Relaxed structures: NaNO3

Hydrostatic pressure was applied to NaNO3. The atoms and the lattice relaxed at each pressure.

NaNO3 (R-3c), relaxed in SCAN (VASP):
{"group": "R-3c", "cell": {"a": 5.06, "c": 15.963}, "sites": [["N", "6a", 0, 0, 0.25], ["Na", "6b", 0, 0, 0], ["O", "18e", 0, 0.2487, 0.25]]}

NaNO3 (R-3c), relaxed in LDA (CP2K):
{"group": "R-3c", "cell": {"a": 5.016, "c": 15.655}, "sites": [["N", "6a", 0, 0, 0.25], ["Na", "6b", 0, 0, 0], ["O", "18e", 0, 0.2502, 0.75]]}

NaNO3 (R-3c), at 2.5 GPa, relaxed in r2SCAN (VASP):
{"group": "R-3c", "cell": {"a": 5.007, "c": 15.602}, "sites": [["N", "6a", 0, 0, 0.25], ["Na", "6b", 0, 0, 0], ["O", "18e", 0, 0.2509, 0.75]]}

NaNO3 (R-3c), at 2.5 GPa, relaxed in PBEsol (VASP):
{"group": "R-3c", "cell": {"a": 5.051, "c": 15.628}, "sites": [["N", "6a", 0, 0, 0.25], ["Na", "6b", 0, 0, 0], ["O", "18e", 0, 0.2492, 0.25]]}

NaNO3 (R-3c), at 2.5 GPa, relaxed in SCAN (VASP):
{"group": "R-3c", "cell": {"a": 5.003, "c": 15.372}, "sites": [["N", "6a", 0, 0, 0.25], ["Na", "6b", 0, 0, 0], ["O", "18e", 0, 0.251, 0.25]]}

NaNO3 (R-3c), at 2.5 GPa, relaxed in LDA (CP2K):
{"group": "R-3c", "cell": {"a": 4.968, "c": 15.039}, "sites": [["N", "6a", 0, 0, 0.25], ["Na", "6b", 0, 0, 0], ["O", "18e", 0, 0.2521, 0.25]]}

NaNO3 (R-3c), at 5 GPa, relaxed in r2SCAN (VASP):
{"group": "R-3c", "cell": {"a": 4.965, "c": 15.149}, "sites": [["N", "6a", 0, 0, 0.25], ["Na", "6b", 0, 0, 0], ["O", "18e", 0, 0.2527, 0.75]]}

NaNO3 (R-3c), at 5 GPa, relaxed in PBEsol (VASP):
{"group": "R-3c", "cell": {"a": 5.007, "c": 15.076}, "sites": [["N", "6a", 0, 0, 0.25], ["Na", "6b", 0, 0, 0], ["O", "18e", 0, 0.2509, 0.75]]}

NaNO3 (R-3c), at 5 GPa, relaxed in SCAN (VASP):
{"group": "R-3c", "cell": {"a": 4.957, "c": 15.048}, "sites": [["N", "6a", 0, 0, 0.25], ["Na", "6b", 0, 0, 0], ["O", "18e", 0, 0.253, 0.75]]}

NaNO3 (R-3c), at 5 GPa, relaxed in LDA (CP2K):
{"group": "R-3c", "cell": {"a": 4.933, "c": 14.577}, "sites": [["N", "6a", 0, 0, 0.25], ["Na", "6b", 0, 0, 0], ["O", "18e", 0, 0.2535, 0.75]]}

NaNO3 (R-3c), at 7.5 GPa, relaxed in r2SCAN (VASP):
{"group": "R-3c", "cell": {"a": 4.935, "c": 14.733}, "sites": [["N", "6a", 0, 0, 0.25], ["Na", "6b", 0, 0, 0], ["O", "18e", 0, 0.2538, 0.25]]}

NaNO3 (R-3c), at 7.5 GPa, relaxed in PBEsol (VASP):
{"group": "R-3c", "cell": {"a": 4.978, "c": 14.602}, "sites": [["N", "6a", 0, 0, 0.25], ["Na", "6b", 0, 0, 0], ["O", "18e", 0, 0.252, 0.25]]}

NaNO3 (R-3c), at 7.5 GPa, relaxed in SCAN (VASP):
{"group": "R-3c", "cell": {"a": 4.933, "c": 14.644}, "sites": [["N", "6a", 0, 0, 0.25], ["Na", "6b", 0, 0, 0], ["O", "18e", 0, 0.2539, 0.25]]}

NaNO3 (R-3c), at 7.5 GPa, relaxed in LDA (CP2K):
{"group": "R-3c", "cell": {"a": 4.904, "c": 14.209}, "sites": [["N", "6a", 0, 0, 0.25], ["Na", "6b", 0, 0, 0], ["O", "18e", 0, 0.2546, 0.75]]}
